Computed properties of ZnAl6SnN8 (Pm)

The starting structure is that of GaAl3N4 (Pm), with Ga replaced by equal parts of Zn and Sn in one ordered arrangement.

How was it computed?
VASP relaxed the cell in PBE, with PBE PAW potentials (N, Al, Zn, Sn_d), a 520 eV cutoff, Gaussian smearing of 0.02 eV. That geometry also served for the hybrid HSE06@PBE (GPAW). A copy was also relaxed with the machine-learned potential SevenNet-l3i5.

Computing times, on virtual CPUs of a shared server
Method | k-points | One run
PBE (VASP) | 5×4×5 | not given
r2SCAN+D3(BJ) (VASP) | 5×4×5 | not given
HSE06@PBE (GPAW) | 3×2×3 | 2.7 min on 4 CPUs
SevenNet-l3i5 | n/a | 1.4 s on 1 CPU
One run is the wall time to compute the 16-atom cell from scratch, at fixed geometry with those k-points, plus any analysis of its bands, orbitals and charges, which differs between methods.

Where are the atoms?
data_ZnAl6SnN8
_symmetry_space_group_name_H-M 'Pm'
_symmetry_Int_Tables_number 6
_cell_length_a 5.167
_cell_length_b 6.373
_cell_length_c 5.541
_cell_angle_alpha 90
_cell_angle_beta 90.15
_cell_angle_gamma 90
loop_
_atom_site_label
_atom_site_fract_x
_atom_site_fract_y
_atom_site_fract_z
N1 0.0932 0 0.6646
N2 0.1271 0.2501 0.1675
N3 0.6337 0.2526 0.8541
N4 0.6272 0 0.3133
N5 0.0983 0.5 0.666
N6 0.6309 0.5 0.3151
Al1 0.5006 0.2583 0.1672
Al2 0.9986 0.2586 0.8384
Al3 0.0025 0 0.3216
Al4 0.9987 0.5 0.3357
Zn1 0.4952 0.5 0.6605
Sn1 0.501 0 0.6686

What is known of its stability?
At 0 K, PBE finds no imaginary vibration at the zone centre.

What does the calculation predict?
Property | PBE | HSE06@PBE | SevenNet-l3i5
Band gap (eV) | 2.24 | 3.60 | n/a
Formation energy (eV/atom) | −1.010 | n/a | −1.052
Volume per atom (Å³) | 11.40 | n/a | 11.42
Bulk modulus (GPa) | n/a | n/a | 178

In PBE the gap is direct; the valence edge is mainly N p.